Relaxed structures: Mg3IrZn8

In Mg3IrZn8, one Mg atom in 9 (next to 4 Mg and 12 Zn) was replaced by Mn or Ag. All runs used one cell of 36 atoms, in which the atoms and the lattice relaxed.

Mg3IrZn8 (P3m1), relaxed in r2SCAN+rVV10:
{"group": "P3m1", "cell": {"a": 5.015, "c": 8.141}, "sites": [["Ir", "1b", "1/3", "2/3", 0.8923], ["Mg", "1a", 0, 0, 0.0009], ["Mg", "1a", 0, 0, 0.3888], ["Mg", "1b", "1/3", "2/3", 0.5356], ["Zn", "1c", "2/3", "1/3", 0.4486], ["Zn", "1c", "2/3", "1/3", 0.9501], ["Zn", "3d", 0.0093, 0.5046, 0.1947], ["Zn", "3d", 0.3272, 0.1636, 0.7078]]}

Mg3IrZn8 (P3m1), relaxed in HSE06:
{"group": "P3m1", "cell": {"a": 5.086, "c": 8.27}, "sites": [["Ir", "1c", "2/3", "1/3", 0.8923], ["Mg", "1a", 0, 0, 0.3894], ["Mg", "1a", 0, 0, 0.9991], ["Mg", "1c", "2/3", "1/3", 0.5397], ["Zn", "1b", "1/3", "2/3", 0.448], ["Zn", "1b", "1/3", "2/3", 0.9495], ["Zn", "3d", 0.1637, 0.3274, 0.709], ["Zn", "3d", 0.5047, 0.0094, 0.193]]}

Mn substituting for Mg (next to 4 Mg and 12 Zn) in Mg3IrZn8 (P3m1), 1 in 9, spin-polarized, relaxed in r2SCAN:
{"group": "P31m", "cell": {"a": 8.695, "c": 8.119}, "sites": [["Ir", "3c", 0, 0.6662, 0.1079], ["Mg", "1a", 0, 0, 0.994], ["Mg", "2b", "1/3", "2/3", 0.6114], ["Mg", "2b", "1/3", "2/3", 0.9981], ["Mg", "3c", 0, 0.6722, 0.4667], ["Mn", "1a", 0, 0, 0.6091], ["Zn", "3c", 0, 0.1629, 0.2955], ["Zn", "3c", 0, 0.3288, 0.5517], ["Zn", "3c", 0, 0.3302, 0.05], ["Zn", "3c", 0, 0.5041, 0.8068], ["Zn", "6d", 0.1594, 0.8306, 0.8026], ["Zn", "6d", 0.1681, 0.5051, 0.2924]]}

Mn substituting for Mg (next to 4 Mg and 12 Zn) in Mg3IrZn8 (P3m1), 1 in 9, spin-polarized, relaxed in PBEsol:
{"group": "P31m", "cell": {"a": 8.659, "c": 8.062}, "sites": [["Ir", "3c", 0, 0.3341, 0.8926], ["Mg", "1a", 0, 0, 0.0085], ["Mg", "2b", "1/3", "2/3", 0.0025], ["Mg", "2b", "1/3", "2/3", 0.3884], ["Mg", "3c", 0, 0.3254, 0.5316], ["Mn", "1a", 0, 0, 0.3928], ["Zn", "3c", 0, 0.4957, 0.1929], ["Zn", "3c", 0, 0.671, 0.9497], ["Zn", "3c", 0, 0.6727, 0.4481], ["Zn", "3c", 0, 0.8375, 0.703], ["Zn", "6d", 0.1587, 0.3272, 0.1985], ["Zn", "6d", 0.1676, 0.6617, 0.7073]]}

Mn substituting for Mg (next to 4 Mg and 12 Zn) in Mg3IrZn8 (P3m1), 1 in 9, spin-polarized, relaxed in r2SCAN+rVV10:
{"group": "P31m", "cell": {"a": 8.66, "c": 8.086}, "sites": [["Ir", "3c", 0, 0.3338, 0.8921], ["Mg", "1a", 0, 0, 0.0063], ["Mg", "2b", "1/3", "2/3", 0.0023], ["Mg", "2b", "1/3", "2/3", 0.3886], ["Mg", "3c", 0, 0.3278, 0.5326], ["Mn", "1a", 0, 0, 0.3909], ["Zn", "3c", 0, 0.4959, 0.1935], ["Zn", "3c", 0, 0.6698, 0.95], ["Zn", "3c", 0, 0.6712, 0.4484], ["Zn", "3c", 0, 0.8371, 0.7043], ["Zn", "6d", 0.1595, 0.3288, 0.1975], ["Zn", "6d", 0.1681, 0.6631, 0.7075]]}

Mn substituting for Mg (next to 4 Mg and 12 Zn) in Mg3IrZn8 (P3m1), 1 in 9, spin-polarized, relaxed in HSE06:
{"group": "P31m", "cell": {"a": 8.798, "c": 8.215}, "sites": [["Ir", "3c", 0, 0.3327, 0.8923], ["Mg", "1a", 0, 0, 0.0031], ["Mg", "2b", "1/3", "2/3", 0.0009], ["Mg", "2b", "1/3", "2/3", 0.3889], ["Mg", "3c", 0, 0.3295, 0.5368], ["Mn", "1a", 0, 0, 0.39], ["Zn", "3c", 0, 0.4958, 0.1911], ["Zn", "3c", 0, 0.6694, 0.4479], ["Zn", "3c", 0, 0.6702, 0.9496], ["Zn", "3c", 0, 0.8367, 0.7057], ["Zn", "6d", 0.1598, 0.33, 0.1956], ["Zn", "6d", 0.1685, 0.6635, 0.7092]]}

Ag substituting for Mg (next to 4 Mg and 12 Zn) in Mg3IrZn8 (P3m1), 1 in 9, relaxed in r2SCAN:
{"group": "P31m", "cell": {"a": 8.698, "c": 8.144}, "sites": [["Ag", "1a", 0, 0, 0.3886], ["Ir", "3c", 0, 0.3315, 0.8925], ["Mg", "1a", 0, 0, 0.0061], ["Mg", "2b", "1/3", "2/3", 0.389], ["Mg", "2b", "1/3", "2/3", 0.9994], ["Mg", "3c", 0, 0.3262, 0.533], ["Zn", "3c", 0, 0.4948, 0.1949], ["Zn", "3c", 0, 0.6663, 0.9505], ["Zn", "3c", 0, 0.6676, 0.4484], ["Zn", "3c", 0, 0.8366, 0.7096], ["Zn", "6d", 0.162, 0.3329, 0.1956], ["Zn", "6d", 0.1689, 0.6651, 0.7066]]}

Ag substituting for Mg (next to 4 Mg and 12 Zn) in Mg3IrZn8 (P3m1), 1 in 9, relaxed in PBEsol:
{"group": "P31m", "cell": {"a": 8.669, "c": 8.111}, "sites": [["Ag", "1a", 0, 0, 0.3884], ["Ir", "3c", 0, 0.3317, 0.8926], ["Mg", "1a", 0, 0, 0.0067], ["Mg", "2b", "1/3", "2/3", 0.3889], ["Mg", "2b", "1/3", "2/3", 0.9999], ["Mg", "3c", 0, 0.326, 0.5324], ["Zn", "3c", 0, 0.4949, 0.195], ["Zn", "3c", 0, 0.6663, 0.9505], ["Zn", "3c", 0, 0.6678, 0.4484], ["Zn", "3c", 0, 0.8367, 0.7096], ["Zn", "6d", 0.1619, 0.3327, 0.1958], ["Zn", "6d", 0.169, 0.665, 0.7065]]}

Ag substituting for Mg (next to 4 Mg and 12 Zn) in Mg3IrZn8 (P3m1), 1 in 9, relaxed in r2SCAN+rVV10:
{"group": "P31m", "cell": {"a": 8.664, "c": 8.11}, "sites": [["Ag", "1a", 0, 0, 0.3887], ["Ir", "3c", 0, 0.6684, 0.8925], ["Mg", "1a", 0, 0, 0.0064], ["Mg", "2b", "1/3", "2/3", 0.389], ["Mg", "2b", "1/3", "2/3", 0.9998], ["Mg", "3c", 0, 0.6736, 0.5323], ["Zn", "3c", 0, 0.1634, 0.7094], ["Zn", "3c", 0, 0.3323, 0.4485], ["Zn", "3c", 0, 0.3336, 0.9506], ["Zn", "3c", 0, 0.5051, 0.1951], ["Zn", "6d", 0.162, 0.8291, 0.1959], ["Zn", "6d", 0.169, 0.5039, 0.7065]]}

Ag substituting for Mg (next to 4 Mg and 12 Zn) in Mg3IrZn8 (P3m1), 1 in 9, relaxed in HSE06:
{"group": "P31m", "cell": {"a": 8.792, "c": 8.227}, "sites": [["Ag", "1a", 0, 0, 0.3898], ["Ir", "3c", 0, 0.3309, 0.893], ["Mg", "1a", 0, 0, 0.0045], ["Mg", "2b", "1/3", "2/3", 0.3893], ["Mg", "2b", "1/3", "2/3", 0.9984], ["Mg", "3c", 0, 0.3261, 0.5357], ["Zn", "3c", 0, 0.4948, 0.1927], ["Zn", "3c", 0, 0.667, 0.95], ["Zn", "3c", 0, 0.6674, 0.4478], ["Zn", "3c", 0, 0.8366, 0.7103], ["Zn", "6d", 0.1616, 0.3326, 0.1946], ["Zn", "6d", 0.1687, 0.6645, 0.7078]]}
